Relaxed structures: Mg2GeO4

Films of Mg2GeO4 with (001) faces were cut to different thicknesses. Each has the bulk's composition, and bare surfaces. Indices refer to the conventional cell of the ordered crystal (Fddd). The in-plane lattice was held at the bulk's, and all atoms relaxed.

Mg2GeO4 (Fddd), relaxed in HSE06:
{"group": "Fddd", "origin": 2, "cell": {"a": 6.02, "b": 9.609, "c": 10.779}, "sites": [["Ge", "8b", 0.125, 0.125, 0.625], ["Mg", "16f", 0.125, 0.3197, 0.125], ["O", "32h", 0.0324, 0.2534, 0.958]]}

Mg2GeO4 (Fddd), relaxed in r2SCAN+D3(BJ)-ATM:
{"group": "Fddd", "origin": 2, "cell": {"a": 5.969, "b": 9.576, "c": 10.783}, "sites": [["Ge", "8b", 0.125, 0.125, 0.625], ["Mg", "16f", 0.125, 0.3182, 0.125], ["O", "32h", 0.0346, 0.2525, 0.9572]]}

The (001) surface of Mg2GeO4 (Fddd), 5.4 Å film, relaxed in HSE06:
14
Lattice="5.6705 0.0157 0 -2.4871 5.096 0 0 0 17.4896" pbc="T T F"
O 4.464 0.312 6.686
O -1.281 4.799 6.686
Ge 2.835 0.008 7.202
Mg 0.35 1.463 7.563
Mg 2.833 3.648 7.563
O 2.44 1.538 8.048
O 0.743 3.573 8.048
O -0.395 1.531 9.442
O 3.578 3.581 9.442
Mg 3.186 1.471 9.926
Mg -0.002 3.64 9.926
Ge 0 0 10.288
O 1.629 0.305 10.804
O 1.554 4.807 10.804

The (001) surface of Mg2GeO4 (Fddd), 5.4 Å film, relaxed in PBEsol:
14
Lattice="5.666 -0.0001 0 -2.4992 5.085 0 0 0 17.4896" pbc="T T F"
O 4.473 0.309 6.672
O -1.306 4.776 6.672
Ge 2.833 0 7.194
Mg 0.338 1.466 7.558
Mg 2.828 3.619 7.558
O 2.429 1.542 8.041
O 0.738 3.543 8.041
O -0.404 1.542 9.449
O 3.571 3.543 9.449
Mg 3.171 1.466 9.932
Mg -0.005 3.619 9.932
Ge 0 0 10.296
O 1.64 0.309 10.818
O 1.527 4.776 10.818

The (001) surface of Mg2GeO4 (Fddd), 5.4 Å film, relaxed in r2SCAN:
14
Lattice="5.6597 0.0067 0 -2.4904 5.0824 0 0 0 17.4896" pbc="T T F"
O 4.46 0.318 6.681
O -1.291 4.771 6.681
Ge 2.83 0.003 7.2
Mg 0.342 1.466 7.558
Mg 2.827 3.623 7.558
O 2.428 1.534 8.048
O 0.741 3.555 8.048
O -0.402 1.531 9.442
O 3.571 3.558 9.442
Mg 3.172 1.47 9.932
Mg -0.002 3.619 9.932
Ge 0 0 10.29
O 1.63 0.315 10.808
O 1.539 4.775 10.808

The (001) surface of Mg2GeO4 (Fddd), 5.4 Å film, relaxed in r2SCAN+D3(BJ)-ATM:
14
Lattice="5.6426 0.0027 0 -2.4865 5.0652 0 0 0 17.4896" pbc="T T F"
O 4.447 0.322 6.676
O -1.291 4.746 6.676
Ge 2.821 0.001 7.198
Mg 0.337 1.464 7.557
Mg 2.819 3.604 7.557
O 2.415 1.526 8.05
O 0.741 3.542 8.05
O -0.406 1.525 9.44
O 3.562 3.543 9.44
Mg 3.158 1.465 9.933
Mg -0.002 3.603 9.933
Ge 0 0 10.292
O 1.626 0.321 10.813
O 1.53 4.747 10.813

The (001) surface of Mg2GeO4 (Fddd), 8.1 Å film, relaxed in HSE06:
21
Lattice="5.6705 0.0157 0 -2.4871 5.096 0 0 0 20.1976" pbc="T T F"
O 4.434 0.308 6.665
O -1.25 4.803 6.665
Ge 2.835 0.008 7.293
Mg 0.345 1.453 7.491
Mg 2.838 3.659 7.491
O 2.399 1.508 8.155
O 0.784 3.604 8.155
O -0.446 1.487 9.305
O 3.629 3.624 9.305
Ge 0 0 10.099
Mg 3.133 1.596 10.099
Mg 0.051 3.515 10.099
O 1.531 0.256 10.893
O 1.652 4.856 10.893
O 2.888 2.293 12.042
O 0.295 2.818 12.042
Mg 1.152 0.951 12.707
Mg 2.032 4.161 12.707
Ge -1.244 2.548 12.905
O 4.862 0.996 13.533
O -1.679 4.115 13.533

The (001) surface of Mg2GeO4 (Fddd), 8.1 Å film, relaxed in PBEsol:
21
Lattice="5.666 -0.0001 0 -2.4992 5.085 0 0 0 20.1976" pbc="T T F"
O 4.443 0.304 6.647
O -1.276 4.781 6.647
Ge 2.833 0 7.278
Mg 0.335 1.464 7.482
Mg 2.832 3.621 7.482
O 2.391 1.515 8.139
O 0.776 3.57 8.139
O -0.455 1.502 9.31
O 3.622 3.583 9.31
Ge 0 0 10.099
Mg 3.122 1.584 10.099
Mg 0.045 3.5 10.099
O 1.549 0.254 10.887
O 1.618 4.831 10.887
O 2.862 2.271 12.059
O 0.305 2.814 12.059
Mg 1.166 0.946 12.715
Mg 2.001 4.139 12.715
Ge -1.25 2.542 12.92
O 4.854 0.963 13.55
O -1.687 4.122 13.55

The (001) surface of Mg2GeO4 (Fddd), 8.1 Å film, relaxed in r2SCAN:
21
Lattice="5.6597 0.0067 0 -2.4904 5.0824 0 0 0 20.1976" pbc="T T F"
O 4.431 0.313 6.66
O -1.261 4.776 6.66
Ge 2.83 0.003 7.285
Mg 0.337 1.461 7.486
Mg 2.832 3.628 7.486
O 2.389 1.506 8.149
O 0.78 3.583 8.149
O -0.448 1.493 9.309
O 3.617 3.596 9.309
Ge 0 0 10.099
Mg 3.121 1.588 10.099
Mg 0.048 3.501 10.099
O 1.537 0.257 10.889
O 1.632 4.833 10.889
O 2.872 2.281 12.049
O 0.297 2.808 12.049
Mg 1.162 0.947 12.712
Mg 2.007 4.142 12.712
Ge -1.245 2.541 12.912
O 4.843 0.975 13.538
O -1.673 4.115 13.538

The (001) surface of Mg2GeO4 (Fddd), 8.1 Å film, relaxed in r2SCAN+D3(BJ)-ATM:
21
Lattice="5.6426 0.0027 0 -2.4865 5.0652 0 0 0 20.1976" pbc="T T F"
O 4.418 0.317 6.659
O -1.262 4.751 6.659
Ge 2.821 0.001 7.286
Mg 0.333 1.461 7.489
Mg 2.823 3.607 7.489
O 2.377 1.499 8.151
O 0.779 3.569 8.151
O -0.449 1.491 9.31
O 3.605 3.577 9.31
Ge 0 0 10.099
Mg 3.109 1.58 10.099
Mg 0.047 3.488 10.099
O 1.536 0.255 10.887
O 1.62 4.813 10.887
O 2.86 2.273 12.046
O 0.297 2.795 12.046
Mg 1.164 0.943 12.709
Mg 1.992 4.125 12.709
Ge -1.243 2.533 12.911
O 4.82 0.963 13.539
O -1.664 4.105 13.539

The (001) surface of Mg2GeO4 (Fddd), 10.8 Å film, relaxed in HSE06:
28
Lattice="5.6705 0.0157 0 -2.4871 5.096 0 0 0 22.9056" pbc="T T F"
O 4.432 0.309 6.655
O -1.248 4.803 6.655
Ge 2.835 0.008 7.282
Mg 0.346 1.43 7.503
Mg 2.838 3.682 7.503
O 2.397 1.502 8.158
O 0.786 3.61 8.158
O -0.446 1.45 9.309
O 3.629 3.661 9.309
Mg 3.152 1.599 10.055
Mg 0.031 3.512 10.055
Ge 0 0 10.189
O 1.525 0.206 11.001
O 1.658 4.906 11.001
O 2.902 2.358 11.904
O 0.282 2.754 11.904
Ge -1.244 2.548 12.717
Mg 1.274 0.964 12.85
Mg 1.909 4.147 12.85
O 4.873 1.113 13.596
O -1.69 3.998 13.596
O 2.03 1.062 14.748
O 1.154 4.05 14.748
Mg 4.081 1.134 15.402
Mg -0.898 3.978 15.402
Ge 1.592 2.556 15.623
O -0.005 2.255 16.251
O 3.188 2.857 16.251

The (001) surface of Mg2GeO4 (Fddd), 10.8 Å film, relaxed in PBEsol:
28
Lattice="5.666 -0.0001 0 -2.4992 5.085 0 0 0 22.9056" pbc="T T F"
O 4.441 0.303 6.631
O -1.274 4.782 6.631
Ge 2.833 0 7.26
Mg 0.336 1.443 7.489
Mg 2.831 3.642 7.489
O 2.391 1.511 8.135
O 0.776 3.574 8.135
O -0.454 1.465 9.308
O 3.62 3.619 9.308
Mg 3.135 1.584 10.052
Mg 0.031 3.501 10.052
Ge 0 0 10.183
O 1.544 0.205 10.99
O 1.622 4.88 10.99
O 2.872 2.337 11.916
O 0.295 2.748 11.916
Ge -1.25 2.542 12.723
Mg 1.281 0.959 12.853
Mg 1.886 4.126 12.853
O 4.87 1.077 13.597
O -1.703 4.008 13.597
O 2.025 1.032 14.771
O 1.141 4.053 14.771
Mg 4.081 1.1 15.417
Mg -0.914 3.985 15.417
Ge 1.583 2.542 15.645
O -0.025 2.24 16.274
O 3.191 2.845 16.274

The (001) surface of Mg2GeO4 (Fddd), 10.8 Å film, relaxed in r2SCAN:
28
Lattice="5.6597 0.0067 0 -2.4904 5.0824 0 0 0 22.9056" pbc="T T F"
O 4.429 0.313 6.648
O -1.259 4.776 6.648
Ge 2.83 0.003 7.273
Mg 0.338 1.44 7.495
Mg 2.831 3.649 7.495
O 2.388 1.501 8.148
O 0.781 3.588 8.148
O -0.447 1.458 9.31
O 3.616 3.631 9.31
Mg 3.135 1.588 10.056
Mg 0.034 3.501 10.056
Ge 0 0 10.182
O 1.532 0.209 10.991
O 1.637 4.881 10.991
O 2.883 2.339 11.915
O 0.287 2.75 11.915
Ge -1.245 2.541 12.723
Mg 1.279 0.96 12.849
Mg 1.89 4.13 12.849
O 4.861 1.09 13.595
O -1.692 3.999 13.595
O 2.026 1.047 14.757
O 1.143 4.042 14.757
Mg 4.077 1.108 15.41
Mg -0.907 3.981 15.41
Ge 1.585 2.545 15.633
O -0.014 2.235 16.258
O 3.183 2.854 16.258

The (001) surface of Mg2GeO4 (Fddd), 10.8 Å film, relaxed in r2SCAN+D3(BJ)-ATM:
28
Lattice="5.6426 0.0027 0 -2.4865 5.0652 0 0 0 22.9056" pbc="T T F"
O 4.416 0.316 6.65
O -1.26 4.752 6.65
Ge 2.821 0.001 7.276
Mg 0.334 1.44 7.501
Mg 2.822 3.628 7.501
O 2.377 1.494 8.153
O 0.779 3.573 8.153
O -0.447 1.456 9.314
O 3.603 3.611 9.314
Mg 3.122 1.579 10.06
Mg 0.034 3.489 10.06
Ge 0 0 10.184
O 1.531 0.207 10.99
O 1.625 4.861 10.99
O 2.868 2.329 11.915
O 0.288 2.739 11.915
Ge -1.243 2.533 12.722
Mg 1.278 0.956 12.846
Mg 1.878 4.112 12.846
O 4.847 1.079 13.591
O -1.69 3.989 13.591
O 2.022 1.041 14.752
O 1.134 4.027 14.752
Mg 4.066 1.095 15.405
Mg -0.91 3.973 15.405
Ge 1.578 2.534 15.629
O -0.017 2.219 16.255
O 3.173 2.849 16.255

The (001) surface of Mg2GeO4 (Fddd), 13.5 Å film, relaxed in HSE06:
35
Lattice="5.6705 0.0157 0 -2.4871 5.096 0 0 0 25.6135" pbc="T T F"
O 4.43 0.306 6.66
O -1.247 4.805 6.66
Ge 2.835 0.008 7.293
Mg 0.348 1.431 7.503
Mg 2.835 3.681 7.503
O 2.399 1.502 8.168
O 0.784 3.609 8.168
O -0.444 1.451 9.307
O 3.628 3.661 9.307
Mg 3.17 1.611 10.067
Mg 0.013 3.501 10.067
Ge 0 0 10.182
O 1.524 0.2 11
O 1.66 4.912 11
O 2.931 2.372 11.917
O 0.253 2.74 11.917
Mg 1.266 0.985 12.807
Ge -1.244 2.548 12.807
Mg 1.917 4.126 12.807
O 4.915 1.136 13.697
O -1.731 3.975 13.697
O 2.085 1.1 14.614
O 1.099 4.011 14.614
Ge 1.592 2.556 15.432
Mg 4.126 1.015 15.547
Mg -0.943 4.096 15.547
O 0.093 2.314 16.307
O 3.09 2.797 16.307
O 4.369 0.276 17.446
O -1.185 4.836 17.446
Mg 0.461 1.612 18.11
Mg 2.722 3.499 18.11
Ge 2.835 0.008 18.321
O 2.399 1.571 18.953
O 0.784 3.541 18.953

The (001) surface of Mg2GeO4 (Fddd), 13.5 Å film, relaxed in PBEsol:
35
Lattice="5.666 -0.0001 0 -2.4992 5.085 0 0 0 25.6135" pbc="T T F"
O 4.44 0.3 6.629
O -1.273 4.785 6.629
Ge 2.833 0 7.264
Mg 0.338 1.443 7.482
Mg 2.829 3.642 7.482
O 2.392 1.511 8.138
O 0.774 3.574 8.138
O -0.453 1.465 9.299
O 3.62 3.619 9.299
Mg 3.151 1.593 10.058
Mg 0.016 3.491 10.058
Ge 0 0 10.168
O 1.543 0.201 10.981
O 1.624 4.884 10.981
O 2.902 2.35 11.921
O 0.264 2.735 11.921
Mg 1.271 0.973 12.807
Ge -1.25 2.542 12.807
Mg 1.896 4.112 12.807
O 4.912 1.099 13.692
O -1.745 3.986 13.692
O 2.083 1.069 14.632
O 1.084 4.016 14.632
Ge 1.583 2.542 15.445
Mg 4.123 0.988 15.556
Mg -0.956 4.097 15.556
O 0.068 2.303 16.315
O 3.099 2.782 16.315
O 4.383 0.271 17.475
O -1.216 4.814 17.475
Mg 0.437 1.603 18.132
Mg 2.73 3.482 18.132
Ge 2.833 0 18.349
O 2.394 1.575 18.984
O 0.773 3.51 18.984

The (001) surface of Mg2GeO4 (Fddd), 13.5 Å film, relaxed in r2SCAN:
35
Lattice="5.6597 0.0067 0 -2.4904 5.0824 0 0 0 25.6135" pbc="T T F"
O 4.428 0.31 6.65
O -1.258 4.779 6.65
Ge 2.83 0.003 7.28
Mg 0.34 1.441 7.492
Mg 2.829 3.648 7.492
O 2.39 1.501 8.155
O 0.779 3.588 8.155
O -0.446 1.458 9.305
O 3.615 3.631 9.305
Mg 3.151 1.598 10.065
Mg 0.018 3.491 10.065
Ge 0 0 10.172
O 1.53 0.204 10.986
O 1.639 4.885 10.986
O 2.911 2.352 11.923
O 0.258 2.737 11.923
Mg 1.27 0.975 12.807
Ge -1.245 2.541 12.807
Mg 1.899 4.115 12.807
O 4.902 1.112 13.69
O -1.732 3.977 13.69
O 2.077 1.081 14.627
O 1.093 4.008 14.627
Ge 1.585 2.545 15.441
Mg 4.119 0.995 15.549
Mg -0.95 4.094 15.549
O 0.079 2.302 16.309
O 3.09 2.787 16.309
O 4.368 0.269 17.459
O -1.199 4.82 17.459
Mg 0.442 1.604 18.121
Mg 2.728 3.485 18.121
Ge 2.83 0.003 18.334
O 2.401 1.573 18.964
O 0.769 3.517 18.964

The (001) surface of Mg2GeO4 (Fddd), 13.5 Å film, relaxed in r2SCAN+D3(BJ)-ATM:
35
Lattice="5.6426 0.0027 0 -2.4865 5.0652 0 0 0 25.6135" pbc="T T F"
O 4.415 0.314 6.655
O -1.259 4.754 6.655
Ge 2.821 0.001 7.286
Mg 0.336 1.441 7.5
Mg 2.82 3.627 7.5
O 2.378 1.494 8.163
O 0.778 3.574 8.163
O -0.447 1.457 9.311
O 3.603 3.611 9.311
Mg 3.137 1.588 10.071
Mg 0.019 3.479 10.071
Ge 0 0 10.176
O 1.53 0.202 10.989
O 1.627 4.866 10.989
O 2.897 2.341 11.926
O 0.259 2.727 11.926
Mg 1.268 0.969 12.807
Ge -1.243 2.533 12.807
Mg 1.888 4.099 12.807
O 4.887 1.101 13.687
O -1.731 3.967 13.687
O 2.071 1.072 14.625
O 1.085 3.996 14.625
Ge 1.578 2.534 15.437
Mg 4.106 0.985 15.542
Mg -0.95 4.083 15.542
O 0.074 2.293 16.302
O 3.082 2.775 16.302
O 4.357 0.262 17.451
O -1.201 4.806 17.451
Mg 0.433 1.597 18.113
Mg 2.723 3.471 18.113
Ge 2.821 0.001 18.327
O 2.399 1.57 18.959
O 0.758 3.498 18.959
